Relaxed structures: WTe2

Biaxial strain was applied to a sheet of WTe2 in its plane. Positive strain is tensile. Only the atoms relaxed in the strained cells.

A sheet of WTe2, -0.8% biaxial strain in its plane, relaxed in PBEsol (VASP):
3
Lattice="3.4671 0 0 -1.7335 3.0026 0 0 0 16.6456" pbc="T T F"
Te 0 2.002 6.498
W 1.734 1.001 8.323
Te 0 2.002 10.148

A sheet of WTe2, +0.8% biaxial strain in its plane, relaxed in PBEsol (VASP):
3
Lattice="3.523 0 0 -1.7615 3.051 0 0 0 16.6456" pbc="T T F"
Te 0 2.034 6.521
W 1.762 1.017 8.323
Te 0 2.034 10.125

A sheet of WTe2, +1.6% biaxial strain in its plane, relaxed in PBEsol (VASP):
3
Lattice="3.551 0 0 -1.7755 3.0752 0 0 0 16.6456" pbc="T T F"
Te 0 2.05 6.532
W 1.775 1.025 8.323
Te 0 2.05 10.114
